Relaxed structures: Ge5Sn

One point defect at a time was put into Ge5Sn: Ge vacancy (site 3 of 5); Ge vacancy (site 4 of 5). The perfect cell has 24 atoms. Its lattice was held, and the atoms relaxed.

A neutral Ge vacancy (site 3 of 5) in Ge5Sn (P3m1), 24-atom cell, relaxed in PBEsol (Quantum ESPRESSO):
{"group": "P3m1", "cell": {"a": 8.243, "c": 10.117}, "sites": [["Ge", "1a", 0, 0, 0.5602], ["Ge", "1b", "1/3", "2/3", 0.0047], ["Ge", "1b", "1/3", "2/3", 0.7538], ["Ge", "1c", "2/3", "1/3", 0.3466], ["Ge", "3d", 0.0032, 0.5016, 0.4262], ["Ge", "3d", 0.1546, 0.3091, 0.3732], ["Ge", "3d", 0.3139, 0.1569, 0.7282], ["Ge", "3d", 0.3216, 0.1608, 0.9762], ["Ge", "3d", 0.5009, 0.0019, 0.6716], ["Sn", "1c", "2/3", "1/3", 0.0737], ["Sn", "3d", 0.1615, 0.323, 0.104]]}

A neutral Ge vacancy (site 4 of 5) in Ge5Sn (P3m1), 24-atom cell, relaxed in PBEsol (Quantum ESPRESSO):
{"group": "P3m1", "cell": {"a": 8.243, "c": 10.117}, "sites": [["Ge", "1a", 0, 0, 0.5264], ["Ge", "1b", "1/3", "2/3", 0.7448], ["Ge", "1b", "1/3", "2/3", 0.996], ["Ge", "1c", "2/3", "1/3", 0.3376], ["Ge", "3d", 0.0031, 0.5016, 0.4179], ["Ge", "3d", 0.156, 0.312, 0.3625], ["Ge", "3d", 0.312, 0.156, 0.718], ["Ge", "3d", 0.3226, 0.1613, 0.9659], ["Ge", "3d", 0.5009, 0.0018, 0.6633], ["Sn", "1c", "2/3", "1/3", 0.0655], ["Sn", "3d", 0.1611, 0.3223, 0.0935]]}
